Relaxed structures: LaCuO2

Biaxial strain was applied to LaCuO2 in the (0001) plane. Positive strain is tensile. Indices refer to the conventional cell of the ordered crystal (R-3m). The atoms and the rest of the lattice relaxed, so that the only stress is the imposed one.

LaCuO2 (R-3m), -1.5% biaxial strain in the (0001) plane, relaxed in PBE:
{"group": "R-3m", "cell": {"a": 3.808, "c": 17.225}, "sites": [["Cu", "3a", 0, 0, 0], ["La", "3b", 0, 0, 0.5], ["O", "6c", 0, 0, 0.1054]]}

LaCuO2 (R-3m), -0.75% biaxial strain in the (0001) plane, relaxed in PBE:
{"group": "R-3m", "cell": {"a": 3.837, "c": 17.128}, "sites": [["Cu", "3a", 0, 0, 0], ["La", "3b", 0, 0, 0.5], ["O", "6c", 0, 0, 0.106]]}

LaCuO2 (R-3m), +0.75% biaxial strain in the (0001) plane, relaxed in PBE:
{"group": "R-3m", "cell": {"a": 3.895, "c": 16.94}, "sites": [["Cu", "3a", 0, 0, 0], ["La", "3b", 0, 0, 0.5], ["O", "6c", 0, 0, 0.1071]]}

LaCuO2 (R-3m), +1.5% biaxial strain in the (0001) plane, relaxed in PBE:
{"group": "R-3m", "cell": {"a": 3.924, "c": 16.847}, "sites": [["Cu", "3a", 0, 0, 0], ["La", "3b", 0, 0, 0.5], ["O", "6c", 0, 0, 0.1076]]}

LaCuO2 (R-3m), +1.5% biaxial strain in the (0001) plane, other dimensions held, relaxed in PBE:
{"group": "R-3m", "cell": {"a": 3.924, "c": 17.033}, "sites": [["Cu", "3a", 0, 0, 0], ["La", "3b", 0, 0, 0.5], ["O", "6c", 0, 0, 0.107]]}
